Computed properties of Ta3Co4Ge4 (Immm)

This crystal was derived from Zr3Co4Ge4 (Immm) by replacing Zr by Ta.

Method
r2SCAN: meta-GGA DFT (VASP), gave the structure
PBEsol: plane-wave DFT (GPAW), relaxed for itself
PET-OMat-S: machine-learned potential, relaxed for itself

Computing times, on virtual CPUs of a shared Intel Xeon server
Method | k-points | One run
r2SCAN (VASP) | 8×8×8 | not given
r2SCAN (GPAW) | 8×8×8 | 26 min on 8 CPUs
PBEsol (GPAW) | 8×8×8 | 5.8 min on 8 CPUs
MS-PBEl (VASP) | 8×8×8 | not given
PET-OMat-S | n/a | under 1 s on 1 CPU
One run is the wall time to compute the 11-atom cell from scratch, at fixed geometry with those k-points, plus any analysis of its bands, orbitals and charges, which differs between methods.

The properties listed below are for a state with no moment on Co. The density of states is a broadened average over interpolated bands, and can be 20% or more from the value at the Fermi level itself.

Structure
The crystal is orthorhombic (Immm). Its primitive cell in extended XYZ format, in Å:
11
Lattice="-3.7501 0 0 0 6.4638 0 1.875 -3.2319 -6.1972" pbc="T T T"
Co -1.875 5.147 -2.208
Co 0 -1.915 -3.989
Co -1.875 1.316 -2.208
Co 0 1.915 -3.989
Ge -1.875 4.541 0
Ge -1.875 1.923 0
Ge -1.875 3.232 -3.563
Ge 0 0 -2.635
Ta 0 0 0
Ta 0 3.232 -1.572
Ta -1.875 0 -4.625

Properties
Formation energy (eV/atom): r2SCAN gives −0.235, PBEsol gives −0.365, PET-OMat-S gives −0.295
Volume per atom (Å³): r2SCAN gives 13.66, PBEsol gives 13.60, PET-OMat-S gives 13.96
Density of states within 0.4 eV of E_F (states/eV per atom): r2SCAN gives 0.53, PBEsol gives 0.60

It has no band gap in r2SCAN, and the states at the Fermi level are mainly Co d and Ta d.

Stability
At 0 K, PET-OMat-S finds a vibration that is very soft or unstable.